Relaxed structures: HfTaS2Te2

In HfTaS2Te2, one S atom in 8 (next to 3 Ta) was replaced by F, As or Sb. All runs used one cell of 24 atoms, in which the atoms and the lattice relaxed.

HfTaS2Te2 (P3m1), relaxed in HSE06+D3(BJ):
{"group": "P3m1", "cell": {"a": 3.565, "c": 12.286}, "sites": [["Hf", "1a", 0, 0, 0.4862], ["S", "1c", "2/3", "1/3", 0.3711], ["S", "1c", "2/3", "1/3", 0.874], ["Ta", "1a", 0, 0, 0.9857], ["Te", "1b", "1/3", "2/3", 0.1378], ["Te", "1b", "1/3", "2/3", 0.6452]]}

F substituting for S (next to 3 Ta) in HfTaS2Te2 (P3m1), 1 in 8, relaxed in r2SCAN+D3(BJ) (doubtful: a reported test of magnetic order or of stability may not show what is said of it):
{"group": "P3m1", "cell": {"a": 7.305, "c": 12.795}, "sites": [["F", "1a", 0, 0, 0.0757], ["Hf", "1c", "2/3", "1/3", 0.5125], ["Hf", "3d", 0.1666, 0.3333, 0.5149], ["S", "1a", 0, 0, 0.6213], ["S", "3d", 0.5007, 0.0014, 0.6205], ["S", "3d", 0.5034, 0.0067, 0.1264], ["Ta", "1c", "2/3", "1/3", 0.0165], ["Ta", "3d", 0.1929, 0.3857, 0.015], ["Te", "1b", "1/3", "2/3", 0.364], ["Te", "1b", "1/3", "2/3", 0.8561], ["Te", "3d", 0.3281, 0.1641, 0.8781], ["Te", "3d", 0.3315, 0.1658, 0.3631]]}

F substituting for S (next to 3 Ta) in HfTaS2Te2 (P3m1), 1 in 8, relaxed in rVV10 (doubtful: a reported test of magnetic order or of stability may not show what is said of it):
{"group": "P3m1", "cell": {"a": 7.368, "c": 12.852}, "sites": [["F", "1a", 0, 0, 0.076], ["Hf", "1c", "2/3", "1/3", 0.5131], ["Hf", "3d", 0.1666, 0.3333, 0.5162], ["S", "1a", 0, 0, 0.6241], ["S", "3d", 0.5009, 0.0018, 0.6231], ["S", "3d", 0.5032, 0.0064, 0.1282], ["Ta", "1c", "2/3", "1/3", 0.0162], ["Ta", "3d", 0.1925, 0.3851, 0.0151], ["Te", "1b", "1/3", "2/3", 0.3619], ["Te", "1b", "1/3", "2/3", 0.8534], ["Te", "3d", 0.328, 0.164, 0.8752], ["Te", "3d", 0.3309, 0.1655, 0.3607]]}

F substituting for S (next to 3 Ta) in HfTaS2Te2 (P3m1), 1 in 8, relaxed in r2SCAN+rVV10 (doubtful: a reported test of magnetic order or of stability may not show what is said of it):
{"group": "P3m1", "cell": {"a": 7.305, "c": 12.827}, "sites": [["F", "1a", 0, 0, 0.0752], ["Hf", "1c", "2/3", "1/3", 0.5125], ["Hf", "3d", 0.1666, 0.3333, 0.5148], ["S", "1a", 0, 0, 0.6213], ["S", "3d", 0.5007, 0.0014, 0.6205], ["S", "3d", 0.5033, 0.0067, 0.1264], ["Ta", "1c", "2/3", "1/3", 0.0166], ["Ta", "3d", 0.1929, 0.3857, 0.015], ["Te", "1b", "1/3", "2/3", 0.364], ["Te", "1b", "1/3", "2/3", 0.8562], ["Te", "3d", 0.3282, 0.1641, 0.8782], ["Te", "3d", 0.3315, 0.1658, 0.3632]]}

F substituting for S (next to 3 Ta) in HfTaS2Te2 (P3m1), 1 in 8, relaxed in HSE06+D3(BJ) (doubtful: a reported test of magnetic order or of stability may not show what is said of it):
{"group": "P3m1", "cell": {"a": 7.16, "c": 12.281}, "sites": [["F", "1a", 0, 0, 0.0794], ["Hf", "1c", "2/3", "1/3", 0.5107], ["Hf", "3d", 0.1667, 0.3333, 0.5155], ["S", "1a", 0, 0, 0.6292], ["S", "3d", 0.5015, 0.0029, 0.6276], ["S", "3d", 0.5036, 0.0071, 0.1335], ["Ta", "1c", "2/3", "1/3", 0.0176], ["Ta", "3d", 0.1926, 0.3851, 0.0153], ["Te", "1b", "1/3", "2/3", 0.3568], ["Te", "1b", "1/3", "2/3", 0.8499], ["Te", "3d", 0.328, 0.164, 0.8718], ["Te", "3d", 0.3297, 0.1649, 0.3552]]}

As substituting for S (next to 3 Ta) in HfTaS2Te2 (P3m1), 1 in 8, relaxed in r2SCAN+D3(BJ):
{"group": "P3m1", "cell": {"a": 7.33, "c": 12.776}, "sites": [["As", "1a", 0, 0, 0.1327], ["Hf", "1c", "2/3", "1/3", 0.5137], ["Hf", "3d", 0.1666, 0.3332, 0.5126], ["S", "1a", 0, 0, 0.6193], ["S", "3d", 0.0005, 0.5002, 0.6196], ["S", "3d", 0.0011, 0.5006, 0.1169], ["Ta", "1c", "2/3", "1/3", 0.0147], ["Ta", "3d", 0.1631, 0.3262, 0.0152], ["Te", "1b", "1/3", "2/3", 0.3621], ["Te", "1b", "1/3", "2/3", 0.8706], ["Te", "3d", 0.3341, 0.167, 0.8687], ["Te", "3d", 0.3341, 0.167, 0.3627]]}

As substituting for S (next to 3 Ta) in HfTaS2Te2 (P3m1), 1 in 8, relaxed in rVV10:
{"group": "P3m1", "cell": {"a": 7.408, "c": 12.848}, "sites": [["As", "1a", 0, 0, 0.1354], ["Hf", "1c", "2/3", "1/3", 0.5156], ["Hf", "3d", 0.1666, 0.3332, 0.5139], ["S", "1a", 0, 0, 0.6215], ["S", "3d", 0.0008, 0.5004, 0.6219], ["S", "3d", 0.0012, 0.5006, 0.1173], ["Ta", "1c", "2/3", "1/3", 0.0143], ["Ta", "3d", 0.1624, 0.3249, 0.0147], ["Te", "1b", "1/3", "2/3", 0.3605], ["Te", "1b", "1/3", "2/3", 0.8682], ["Te", "3d", 0.334, 0.167, 0.8656], ["Te", "3d", 0.3347, 0.1673, 0.3613]]}

As substituting for S (next to 3 Ta) in HfTaS2Te2 (P3m1), 1 in 8, relaxed in r2SCAN+rVV10:
{"group": "P3m1", "cell": {"a": 7.334, "c": 12.806}, "sites": [["As", "1a", 0, 0, 0.1327], ["Hf", "1c", "2/3", "1/3", 0.5137], ["Hf", "3d", 0.1666, 0.3332, 0.5125], ["S", "1a", 0, 0, 0.6191], ["S", "3d", 0.0005, 0.5003, 0.6194], ["S", "3d", 0.0011, 0.5005, 0.1168], ["Ta", "1c", "2/3", "1/3", 0.0147], ["Ta", "3d", 0.163, 0.326, 0.0152], ["Te", "1b", "1/3", "2/3", 0.3621], ["Te", "1b", "1/3", "2/3", 0.8709], ["Te", "3d", 0.334, 0.167, 0.8689], ["Te", "3d", 0.3341, 0.1671, 0.3627]]}

As substituting for S (next to 3 Ta) in HfTaS2Te2 (P3m1), 1 in 8, relaxed in HSE06+D3(BJ):
{"group": "P3m1", "cell": {"a": 7.167, "c": 12.234}, "sites": [["As", "1a", 0, 0, 0.1412], ["Hf", "1c", "2/3", "1/3", 0.5138], ["Hf", "3d", 0.1666, 0.3332, 0.5121], ["S", "1a", 0, 0, 0.627], ["S", "3d", 0.0007, 0.5003, 0.6275], ["S", "3d", 0.0012, 0.5006, 0.1246], ["Ta", "1c", "2/3", "1/3", 0.0142], ["Ta", "3d", 0.1636, 0.3272, 0.0151], ["Te", "1b", "1/3", "2/3", 0.3538], ["Te", "1b", "1/3", "2/3", 0.8636], ["Te", "3d", 0.3338, 0.1669, 0.8616], ["Te", "3d", 0.3343, 0.1672, 0.3545]]}

Sb substituting for S (next to 3 Ta) in HfTaS2Te2 (P3m1), 1 in 8, relaxed in r2SCAN+D3(BJ):
{"group": "P3m1", "cell": {"a": 7.347, "c": 12.877}, "sites": [["Hf", "1c", "2/3", "1/3", 0.5177], ["Hf", "3d", 0.1665, 0.333, 0.5137], ["S", "1a", 0, 0, 0.6188], ["S", "3d", 0.002, 0.501, 0.6206], ["S", "3d", 0.5014, 0.0027, 0.1135], ["Sb", "1a", 0, 0, 0.1471], ["Ta", "1c", "2/3", "1/3", 0.0106], ["Ta", "3d", 0.1706, 0.3411, 0.0107], ["Te", "1b", "1/3", "2/3", 0.3642], ["Te", "1b", "1/3", "2/3", 0.8645], ["Te", "3d", 0.3316, 0.1658, 0.8679], ["Te", "3d", 0.3362, 0.1681, 0.3661]]}

Sb substituting for S (next to 3 Ta) in HfTaS2Te2 (P3m1), 1 in 8, relaxed in rVV10:
{"group": "P3m1", "cell": {"a": 7.433, "c": 12.948}, "sites": [["Hf", "1c", "2/3", "1/3", 0.5201], ["Hf", "3d", 0.1664, 0.3328, 0.5151], ["S", "1a", 0, 0, 0.621], ["S", "3d", 0.0023, 0.5012, 0.6229], ["S", "3d", 0.5014, 0.0028, 0.114], ["Sb", "1a", 0, 0, 0.1475], ["Ta", "1c", "2/3", "1/3", 0.0098], ["Ta", "3d", 0.1713, 0.3427, 0.0099], ["Te", "1b", "1/3", "2/3", 0.3632], ["Te", "1b", "1/3", "2/3", 0.8609], ["Te", "3d", 0.3314, 0.1657, 0.8651], ["Te", "3d", 0.3371, 0.1686, 0.3654]]}

Sb substituting for S (next to 3 Ta) in HfTaS2Te2 (P3m1), 1 in 8, relaxed in r2SCAN+rVV10:
{"group": "P3m1", "cell": {"a": 7.352, "c": 12.905}, "sites": [["Hf", "1c", "2/3", "1/3", 0.5176], ["Hf", "3d", 0.1665, 0.3329, 0.5136], ["S", "1a", 0, 0, 0.6187], ["S", "3d", 0.0019, 0.501, 0.6204], ["S", "3d", 0.5013, 0.0027, 0.1134], ["Sb", "1a", 0, 0, 0.1469], ["Ta", "1c", "2/3", "1/3", 0.0107], ["Ta", "3d", 0.1706, 0.3412, 0.0107], ["Te", "1b", "1/3", "2/3", 0.3644], ["Te", "1b", "1/3", "2/3", 0.8646], ["Te", "3d", 0.3317, 0.1658, 0.8681], ["Te", "3d", 0.3361, 0.1681, 0.3662]]}

Sb substituting for S (next to 3 Ta) in HfTaS2Te2 (P3m1), 1 in 8, relaxed in HSE06+D3(BJ):
{"group": "P3m1", "cell": {"a": 7.191, "c": 12.313}, "sites": [["Hf", "1c", "2/3", "1/3", 0.5182], ["Hf", "3d", 0.1664, 0.3328, 0.5129], ["S", "1a", 0, 0, 0.6261], ["S", "3d", 0.0026, 0.5013, 0.6283], ["S", "3d", 0.5012, 0.0023, 0.1219], ["Sb", "1a", 0, 0, 0.1529], ["Ta", "1c", "2/3", "1/3", 0.0111], ["Ta", "3d", 0.1718, 0.3436, 0.0105], ["Te", "1b", "1/3", "2/3", 0.3559], ["Te", "1b", "1/3", "2/3", 0.8566], ["Te", "3d", 0.3319, 0.1659, 0.8613], ["Te", "3d", 0.337, 0.1685, 0.3581]]}
